Relaxed structures from a DFT study of interstitial K in MgO (Fm-3m)

They can include metastable forms and reference structures, such as a clean host or a free molecule. Learned potentials proposed many of the starting structures, and made any amorphous part.

A periodic cell (KMg39O39, net moment 1 μB), relaxed in DD-RSH-CAM:
79
Lattice="-6.306 4.204 6.306 -6.306 -6.306 4.204 6.306 4.204 6.306" pbc="T T T"
Mg -1.824 -0.264 1.844
O -2.085 -2.157 2.087
O 0.065 -0.025 2.076
K -3.177 1.038 3.176
Mg -4.202 -4.204 4.201
O -4.224 -2.163 4.224
Mg -2.074 -2.136 4.229
Mg 0.047 -0.028 4.223
O 0.069 2.122 4.215
Mg 2.118 2.081 4.205
O -1.892 -0.191 4.374
O -4.408 2.309 4.376
Mg -1.813 2.375 4.448
Mg -4.504 -0.293 4.475
Mg -6.266 -4.187 6.275
O -4.2 -4.208 6.317
O -6.261 -2.063 6.301
O -2.118 -2.137 6.344
Mg -2.079 -0.015 6.329
O 0.039 0.01 6.337
O -6.354 2.096 6.344
Mg -4.228 2.134 6.321
O -2.083 2.124 6.336
O 2.119 2.051 6.269
Mg 2.08 4.168 6.274
Mg -4.185 -2.163 6.367
Mg -6.367 0.01 6.357
O -4.219 -0.014 6.35
Mg 0.065 2.09 6.363
O 1.909 4.008 8.221
O -4.191 -2.109 8.419
Mg -2.103 -2.104 8.407
O -8.389 -2.047 8.41
Mg -6.243 -2.048 8.39
Mg -8.427 -0.001 8.403
O -6.305 -0.003 8.402
Mg -4.183 -0.002 8.4
O -2.113 -0.002 8.4
Mg -0.004 -0.003 8.401
Mg -6.247 2.046 8.413
O -4.191 2.104 8.382
Mg -2.104 2.099 8.393
O -0.038 2.058 8.414
Mg 2.082 2.058 8.389
Mg -4.189 4.218 8.394
O -2.103 4.215 8.4
Mg -0.039 4.172 8.377
Mg -4.186 2.15 10.439
O -10.493 -2.055 10.535
O -6.351 -2.103 10.459
O -2.083 -2.13 10.462
O -8.415 0.012 10.508
Mg -6.359 -0.016 10.45
O -4.216 0.006 10.451
Mg -2.084 0.004 10.474
O 0.032 -0.018 10.469
Mg -0.072 2.025 10.494
O -6.254 2.051 10.501
O -2.12 2.124 10.461
O -4.199 4.2 10.487
Mg -2.115 4.194 10.486
O -0.069 4.179 10.525
O -2.103 6.288 10.504
Mg -0.042 6.334 10.526
Mg -8.424 -2.043 10.553
Mg -4.479 0.266 12.339
O -1.916 0.165 12.44
Mg -8.418 0.002 12.623
O -6.365 0.015 12.584
Mg -2.08 2.125 12.576
Mg -6.37 2.165 12.613
O -4.221 2.151 12.579
Mg -4.2 4.197 12.604
O -2.112 4.186 12.602
Mg -2.118 6.243 12.557
O -6.346 2.143 14.695
Mg -4.226 2.145 14.72
O -4.195 4.202 14.709
Mg -6.243 2.106 16.746

A periodic cell (KMg39O39, charge -1), relaxed in DD-RSH-CAM:
79
Lattice="-6.306 4.204 6.306 -6.306 -6.306 4.204 6.306 4.204 6.306" pbc="T T T"
Mg -1.821 -0.269 1.848
O -2.074 -2.167 2.079
O 0.071 -0.032 2.068
K -3.2 1.033 3.187
Mg -4.207 -4.207 4.203
O -4.231 -2.183 4.235
Mg -2.075 -2.138 4.225
Mg 0.055 -0.022 4.218
O 0.077 2.131 4.221
Mg 2.117 2.083 4.207
O -1.875 -0.199 4.366
O -4.418 2.339 4.378
Mg -1.805 2.386 4.444
Mg -4.521 -0.324 4.489
Mg -6.263 -4.194 6.279
O -4.193 -4.214 6.32
O -6.26 -2.065 6.301
O -2.117 -2.135 6.346
Mg -2.085 -0.008 6.32
O 0.036 0.013 6.337
O 2.121 2.045 6.268
O -6.353 2.097 6.342
Mg -4.223 2.133 6.314
O -2.074 2.134 6.337
Mg 2.086 4.169 6.277
O 4.231 4.166 6.256
Mg -4.182 -2.172 6.373
Mg -6.376 0.012 6.361
O -4.23 -0.025 6.359
Mg 0.067 2.09 6.363
O 1.905 3.987 8.214
O -4.185 -2.112 8.421
Mg -2.1 -2.103 8.408
O -8.377 -2.034 8.418
Mg -6.235 -2.042 8.392
Mg -8.424 0 8.403
O -6.303 -0.001 8.402
Mg -4.18 -0.001 8.4
O -2.11 -0.002 8.4
Mg -0.007 -0.003 8.401
Mg -6.24 2.044 8.412
O -4.186 2.107 8.38
Mg -2.102 2.098 8.39
O -0.039 2.054 8.413
Mg 2.086 2.052 8.394
Mg -4.19 4.216 8.391
O -2.107 4.216 8.403
Mg -0.038 4.174 8.383
Mg -6.364 -0.016 10.448
O -4.226 0.015 10.444
Mg -4.184 2.155 10.434
O -6.35 -2.103 10.46
O -10.492 -2.048 10.536
O -8.42 0.011 10.509
Mg -2.092 -0.004 10.479
O 0.025 -0.02 10.47
Mg -0.079 2.016 10.493
O -6.25 2.052 10.5
O -2.121 2.12 10.459
O -4.19 4.204 10.484
Mg -2.112 4.192 10.488
O -0.077 4.17 10.533
O -2.109 6.287 10.501
Mg -0.043 6.334 10.52
Mg -8.423 -2.04 10.556
Mg -4.484 0.287 12.332
O -1.912 0.166 12.447
Mg -8.414 0.003 12.62
O -6.369 0.024 12.576
Mg -2.082 2.125 12.58
Mg -6.372 2.172 12.613
O -4.226 2.166 12.568
Mg -4.204 4.199 12.602
O -2.118 4.186 12.602
Mg -2.117 6.242 12.555
O -6.349 2.15 14.694
Mg -4.223 2.155 14.715
O -4.197 4.203 14.708
Mg -6.243 2.106 16.745
